Relaxed structures from a DFT study of interstitial N in InP (F-43m)

They can include metastable forms and reference structures, such as a clean host or a free molecule. Learned potentials proposed many of the starting structures, and made any amorphous part.

A periodic cell (In27NP27, atomic moments summing to 0.6 μB), relaxed in r2SCAN+rVV10:
55
Lattice="-8.8286 0 8.8286 0 8.8286 8.8286 -8.8286 8.8286 0" pbc="T T T"
In -2.981 2.954 0.038
In -5.907 5.912 0.004
In -5.899 2.966 2.961
In -2.941 5.882 2.966
In -5.901 8.819 2.961
In -11.786 8.878 3.012
In -8.824 11.779 2.978
P -4.418 4.41 4.437
P -7.364 7.333 4.431
P -10.282 10.314 4.455
In -5.895 5.873 5.91
In -8.829 8.81 5.903
In -2.944 8.815 5.918
In -5.885 11.747 5.896
In -11.769 11.783 5.904
In -6.191 0.173 6.103
P -13.228 10.255 7.341
P -7.363 4.387 7.379
P -10.304 7.314 7.353
P -4.415 7.332 7.382
P -7.349 10.269 7.376
P -10.267 13.23 7.354
In -11.783 8.78 8.831
In -14.732 11.691 8.8
In -8.831 11.744 8.838
In -11.762 14.676 8.82
In -8.829 5.872 8.851
In -5.877 8.81 8.856
In -8.968 17.65 8.973
P -13.206 13.105 10.213
P -10.304 4.403 10.326
P -13.252 7.341 10.327
P -7.329 7.312 10.323
P -10.282 10.229 10.289
P -16.213 10.283 10.329
P -4.437 10.298 10.338
P -7.362 13.231 10.295
P -10.393 16.138 10.396
In -14.707 14.53 11.654
In -8.818 8.78 11.792
In -11.76 11.697 11.758
In -8.822 14.694 11.778
P -13.064 15.878 13.059
P -7.429 10.352 13.226
P -10.267 13.158 13.212
P -10.299 7.34 13.274
P -13.24 10.269 13.26
P -16.17 13.229 13.262
N -14.394 16.127 13.941
In -11.681 14.554 14.747
In -17.608 14.737 14.73
In -8.863 11.761 14.757
P -10.337 10.297 16.238
P -13.273 13.232 16.208
P -16.339 16.207 16.358

A periodic cell (In27NP27, net moment 1 μB), relaxed in DD-RSH-CAM:
55
Lattice="-8.8286 0 8.8286 0 8.8286 8.8286 -8.8286 8.8286 0" pbc="T T T"
In -5.911 8.822 2.914
P -4.418 4.451 4.365
P -7.381 7.356 4.395
P -10.326 10.308 4.395
In -5.722 0.297 5.67
In -2.955 2.983 5.843
In -0.164 5.798 5.847
In -5.902 5.888 5.857
In -8.846 8.842 5.86
In -2.969 8.83 5.874
In -5.908 11.775 5.868
P -7.374 4.409 7.326
P -10.304 7.361 7.336
P -4.444 7.357 7.342
P -7.38 10.305 7.34
P -13.19 10.37 7.363
P -10.38 13.213 7.389
In -5.93 2.936 8.805
In -8.836 5.885 8.803
In -3.025 5.875 8.843
In -11.756 8.846 8.808
In -5.902 8.844 8.812
In -8.847 11.77 8.821
In -0.194 8.823 8.955
P -7.402 13.327 10.213
P -10.307 4.417 10.276
P -13.247 7.375 10.26
P -7.376 7.363 10.277
P -16.225 10.275 10.272
P -10.308 10.305 10.304
P -4.424 10.325 10.261
P -13.311 13.221 10.317
P -10.441 16.147 10.389
In -5.884 11.907 11.623
In -8.843 2.942 11.748
In -11.767 5.92 11.731
In -5.934 5.903 11.772
In -8.802 8.856 11.767
In -3.026 8.851 11.799
In -11.796 11.775 11.766
In -8.865 14.709 11.776
P -7.324 10.453 13.062
P -10.312 7.385 13.214
P -13.275 10.29 13.224
P -16.227 13.247 13.245
P -10.3 13.207 13.248
P -13.276 16.176 13.257
In -8.798 11.717 14.691
In -11.757 14.713 14.691
N -7.423 8.498 15.498
P -13.228 13.229 16.146
P -10.31 10.282 16.164
P -16.505 16.004 16.387
In -11.762 11.77 17.618
In -14.673 14.723 17.594
